Lu3ScGe4 (Cm)

This crystal was derived from ScGe (Cmcm) by replacing 75% of the Sc by Lu in an ordered pattern.

Structure relaxed by r2SCAN in our DFT code. Relaxed separately: PBEsol (our DFT code), the machine-learned potential PET-OMat-S and SOGGA (VASP).

Computing times, on virtual CPUs of a shared AMD EPYC server
Method | k-points | One run
r2SCAN (our DFT code) | 8×7×7 | 5 min on 1 CPU
PBEsol (our DFT code) | 8×7×7 | 2.8 min on 1 CPU
SOGGA (VASP) | 8×7×7 | not given
PET-OMat-S | n/a | under 1 s on 1 CPU
One run is the wall time to compute the 8-atom cell from scratch, at fixed geometry with those k-points, plus any analysis of its bands, orbitals and charges, which differs between methods.

SOGGA is a GGA for solids, which keeps the gradient expansion to second order. The density of states is a broadened average over interpolated bands, and can be 20% or more from the value at the Fermi level itself.

Property | Method and value
Formation energy (eV/atom) | r2SCAN gives −0.888, PBEsol gives −0.870, PET-OMat-S gives −0.806, SOGGA gives −0.900
Volume per atom (Å³) | r2SCAN gives 20.50, PBEsol gives 19.98, PET-OMat-S gives 20.96, SOGGA gives 19.85
Bulk modulus (GPa) | r2SCAN gives 92, PBEsol gives 94, PET-OMat-S gives 83
Density of states within 0.4 eV of E_F (states/eV per atom) | r2SCAN gives 0.42, PBEsol gives 0.46, SOGGA gives 0.45
Shear modulus (GPa) | r2SCAN gives 61, PBEsol gives 61, PET-OMat-S gives 52
Debye temperature from elasticity (K) | r2SCAN gives 319, PBEsol gives 318, PET-OMat-S gives 297

It has no band gap in r2SCAN, and the states at the Fermi level are mainly Lu d and Sc d. Local-orbital PBEsol in the program CP2K has no result, as it failed a test of convergence.

At 0 K, PBEsol finds no imaginary vibration at the zone centre. Its r2SCAN energy of mixing from ScGe and LuGe in the Cmcm structure is +7 meV/atom.

The crystal is monoclinic, Cm (No. 8), with a = 8.239 Å, b = 7.688 Å, c = 5.575 Å, β = 111.7°. Its sites are Lu 2a (0.805, 0, 0.723), 4b (0.444, 0.249, 0.275); Sc 2a (0.308, 0, 0.728); Ge 2a (0.667, 0, 0.171), 2a (0.171, 0, 0.182), 4b (0.081, 0.249, 0.823).